Relaxed structures: Na3Li3Bi2

The amount of Zn in Na3Li3Bi2 was varied, by putting it in place of one Li atom (9-fold site) in cells of 24 and 16 atoms. In each cell the atoms and the lattice relaxed.

Zn substituting for Li (9-fold site) in Na3Li3Bi2 (P-6m2), 11.1% Zn, spin-polarized, relaxed in PBE (VASP):
{"group": "P-62m", "cell": {"a": 9.054, "c": 9.255}, "sites": [["Bi", "3f", 0, 0.3176, 0], ["Bi", "3g", 0, 0.6701, 0.5], ["Li", "2c", "1/3", "2/3", 0], ["Li", "6i", 0, 0.7169, 0.1692], ["Na", "1b", 0, 0, 0.5], ["Na", "2d", "1/3", "2/3", 0.5], ["Na", "6i", 0, 0.3481, 0.3324], ["Zn", "1a", 0, 0, 0]]}

Zn substituting for Li (9-fold site) in Na3Li3Bi2 (P-6m2), 16.7% Zn, relaxed in PBE (VASP):
16
Lattice="5.2031 0 0 -2.6016 4.506 0 0 0 18.4812" pbc="T T T"
Zn 0 0 0
Bi 0 3.004 0
Li 2.602 1.502 1.537
Na 0 3.004 3.098
Na 0 0 4.597
Bi 2.602 1.502 4.617
Na 0 3.004 6.179
Li 2.602 1.502 7.74
Li 0 0 9.241
Bi 0 3.004 9.241
Li 2.602 1.502 10.741
Na 0 3.004 12.302
Na 0 0 13.884
Bi 2.602 1.502 13.864
Na 0 3.004 15.383
Li 2.602 1.502 16.944
